Relaxed structures: Ge7Si

A uniaxial stress strained Ge7Si along [100]. Positive strain is tensile. Indices refer to the conventional cell of the ordered crystal (P-4m2). On the cubic axes of the simpler crystal in which Si and Ge aren't told apart, [100] is of the type <110>. The atoms and the rest of the lattice relaxed, so that the only stress is the imposed one.

Ge7Si (P-4m2), relaxed in LDA (VASP):
{"group": "P-4m2", "cell": {"a": 3.982, "c": 11.197}, "sites": [["Ge", "1a", 0, 0, 0], ["Ge", "2f", 0.5, 0.5, 0.2525], ["Ge", "2g", 0, 0.5, 0.3792], ["Ge", "2g", 0, 0.5, 0.8737], ["Si", "1d", 0, 0, 0.5]]}

Ge7Si (P-4m2), relaxed in rev-vdW-DF2 (CP2K):
{"group": "P-4m2", "cell": {"a": 4.065, "c": 11.427}, "sites": [["Ge", "1a", 0, 0, 0], ["Ge", "2f", 0.5, 0.5, 0.2529], ["Ge", "2g", 0, 0.5, 0.3798], ["Ge", "2g", 0, 0.5, 0.8734], ["Si", "1d", 0, 0, 0.5]]}

Ge7Si (P-4m2), -1% uniaxial strain along [100], relaxed in r2SCAN (VASP):
{"group": "Pmm2", "cell": {"a": 3.953, "b": 3.993, "c": 11.283}, "sites": [["Ge", "1a", 0, 0, 0.9997], ["Ge", "1b", 0, 0.5, 0.3795], ["Ge", "1b", 0, 0.5, 0.8741], ["Ge", "1c", 0.5, 0, 0.1266], ["Ge", "1c", 0.5, 0, 0.6212], ["Ge", "1d", 0.5, 0.5, 0.252], ["Ge", "1d", 0.5, 0.5, 0.7473], ["Si", "1a", 0, 0, 0.4997]]}

Ge7Si (P-4m2), -1% uniaxial strain along [100], relaxed in PBEsol (GPAW):
{"group": "Pmm2", "cell": {"a": 3.964, "b": 4.005, "c": 11.303}, "sites": [["Ge", "1a", 0, 0, 0.9996], ["Ge", "1b", 0, 0.5, 0.3795], ["Ge", "1b", 0, 0.5, 0.8741], ["Ge", "1c", 0.5, 0, 0.1266], ["Ge", "1c", 0.5, 0, 0.6213], ["Ge", "1d", 0.5, 0.5, 0.252], ["Ge", "1d", 0.5, 0.5, 0.7472], ["Si", "1a", 0, 0, 0.4997]]}

Ge7Si (P-4m2), -1% uniaxial strain along [100], relaxed in LDA (VASP):
{"group": "Pmm2", "cell": {"a": 3.943, "b": 3.983, "c": 11.242}, "sites": [["Ge", "1a", 0, 0, 0.9996], ["Ge", "1b", 0, 0.5, 0.3796], ["Ge", "1b", 0, 0.5, 0.8741], ["Ge", "1c", 0.5, 0, 0.1266], ["Ge", "1c", 0.5, 0, 0.6212], ["Ge", "1d", 0.5, 0.5, 0.2521], ["Ge", "1d", 0.5, 0.5, 0.7472], ["Si", "1a", 0, 0, 0.4997]]}

Ge7Si (P-4m2), +1% uniaxial strain along [100], relaxed in r2SCAN (VASP):
{"group": "Pmm2", "cell": {"a": 3.991, "b": 4.033, "c": 11.2}, "sites": [["Ge", "1a", 0, 0, 0.9997], ["Ge", "1b", 0, 0.5, 0.3795], ["Ge", "1b", 0, 0.5, 0.8741], ["Ge", "1c", 0.5, 0, 0.1266], ["Ge", "1c", 0.5, 0, 0.6211], ["Ge", "1d", 0.5, 0.5, 0.2521], ["Ge", "1d", 0.5, 0.5, 0.7473], ["Si", "1a", 0, 0, 0.4997]]}

Ge7Si (P-4m2), +1% uniaxial strain along [100], relaxed in PBEsol (GPAW):
{"group": "Pmm2", "cell": {"a": 4.003, "b": 4.044, "c": 11.216}, "sites": [["Ge", "1a", 0, 0, 0.9997], ["Ge", "1b", 0, 0.5, 0.3795], ["Ge", "1b", 0, 0.5, 0.8741], ["Ge", "1c", 0.5, 0, 0.1266], ["Ge", "1c", 0.5, 0, 0.6212], ["Ge", "1d", 0.5, 0.5, 0.2521], ["Ge", "1d", 0.5, 0.5, 0.7472], ["Si", "1a", 0, 0, 0.4997]]}

Ge7Si (P-4m2), +1% uniaxial strain along [100], relaxed in LDA (VASP):
{"group": "Pmm2", "cell": {"a": 3.982, "b": 4.022, "c": 11.154}, "sites": [["Ge", "1a", 0, 0, 0.9997], ["Ge", "1b", 0, 0.5, 0.3796], ["Ge", "1b", 0, 0.5, 0.8741], ["Ge", "1c", 0.5, 0, 0.1266], ["Ge", "1c", 0.5, 0, 0.6211], ["Ge", "1d", 0.5, 0.5, 0.2521], ["Ge", "1d", 0.5, 0.5, 0.7472], ["Si", "1a", 0, 0, 0.4997]]}

Ge7Si (P-4m2), +2% uniaxial strain along [100], relaxed in r2SCAN (VASP):
{"group": "Pmm2", "cell": {"a": 3.992, "b": 4.073, "c": 11.174}, "sites": [["Ge", "1a", 0, 0, 0.9994], ["Ge", "1b", 0, 0.5, 0.3799], ["Ge", "1b", 0, 0.5, 0.8743], ["Ge", "1c", 0.5, 0, 0.1268], ["Ge", "1c", 0.5, 0, 0.6213], ["Ge", "1d", 0.5, 0.5, 0.2519], ["Ge", "1d", 0.5, 0.5, 0.747], ["Si", "1a", 0, 0, 0.4995]]}

Ge7Si (P-4m2), +2% uniaxial strain along [100], relaxed in PBEsol (GPAW):
{"group": "Pmm2", "cell": {"a": 4.003, "b": 4.084, "c": 11.168}, "sites": [["Ge", "1a", 0, 0, 0.9992], ["Ge", "1b", 0, 0.5, 0.3799], ["Ge", "1b", 0, 0.5, 0.8745], ["Ge", "1c", 0.5, 0, 0.127], ["Ge", "1c", 0.5, 0, 0.6216], ["Ge", "1d", 0.5, 0.5, 0.2517], ["Ge", "1d", 0.5, 0.5, 0.7468], ["Si", "1a", 0, 0, 0.4993]]}

Ge7Si (P-4m2), +2% uniaxial strain along [100], relaxed in LDA (VASP):
{"group": "Pmm2", "cell": {"a": 3.982, "b": 4.062, "c": 11.105}, "sites": [["Ge", "1a", 0, 0, 0.9992], ["Ge", "1b", 0, 0.5, 0.3799], ["Ge", "1b", 0, 0.5, 0.8744], ["Ge", "1c", 0.5, 0, 0.127], ["Ge", "1c", 0.5, 0, 0.6215], ["Ge", "1d", 0.5, 0.5, 0.2517], ["Ge", "1d", 0.5, 0.5, 0.7468], ["Si", "1a", 0, 0, 0.4993]]}

Ge7Si (P-4m2), +2% uniaxial strain along [100], relaxed in rev-vdW-DF2 (CP2K):
{"group": "Pmm2", "cell": {"a": 4.059, "b": 4.145, "c": 11.355}, "sites": [["Ge", "1a", 0, 0, 0.9991], ["Ge", "1b", 0, 0.5, 0.3807], ["Ge", "1b", 0, 0.5, 0.8742], ["Ge", "1c", 0.5, 0, 0.1274], ["Ge", "1c", 0.5, 0, 0.621], ["Ge", "1d", 0.5, 0.5, 0.2521], ["Ge", "1d", 0.5, 0.5, 0.7462], ["Si", "1a", 0, 0, 0.4993]]}

Ge7Si (P-4m2), +2% uniaxial strain along [100], other dimensions held, relaxed in r2SCAN (VASP):
{"group": "Pmm2", "cell": {"a": 3.993, "b": 4.073, "c": 11.247}, "sites": [["Ge", "1a", 0, 0, 0.9994], ["Ge", "1b", 0, 0.5, 0.3798], ["Ge", "1b", 0, 0.5, 0.8743], ["Ge", "1c", 0.5, 0, 0.1268], ["Ge", "1c", 0.5, 0, 0.6214], ["Ge", "1d", 0.5, 0.5, 0.2518], ["Ge", "1d", 0.5, 0.5, 0.747], ["Si", "1a", 0, 0, 0.4995]]}

Ge7Si (P-4m2), +2% uniaxial strain along [100], other dimensions held, relaxed in PBEsol (GPAW):
{"group": "Pmm2", "cell": {"a": 4.004, "b": 4.084, "c": 11.259}, "sites": [["Ge", "1a", 0, 0, 0.9992], ["Ge", "1b", 0, 0.5, 0.38], ["Ge", "1b", 0, 0.5, 0.8745], ["Ge", "1c", 0.5, 0, 0.127], ["Ge", "1c", 0.5, 0, 0.6216], ["Ge", "1d", 0.5, 0.5, 0.2517], ["Ge", "1d", 0.5, 0.5, 0.7467], ["Si", "1a", 0, 0, 0.4993]]}

Ge7Si (P-4m2), +2% uniaxial strain along [100], other dimensions held, relaxed in LDA (VASP):
{"group": "Pmm2", "cell": {"a": 3.983, "b": 4.062, "c": 11.199}, "sites": [["Ge", "1a", 0, 0, 0.9991], ["Ge", "1b", 0, 0.5, 0.3802], ["Ge", "1b", 0, 0.5, 0.8746], ["Ge", "1c", 0.5, 0, 0.1271], ["Ge", "1c", 0.5, 0, 0.6215], ["Ge", "1d", 0.5, 0.5, 0.2516], ["Ge", "1d", 0.5, 0.5, 0.7466], ["Si", "1a", 0, 0, 0.4993]]}
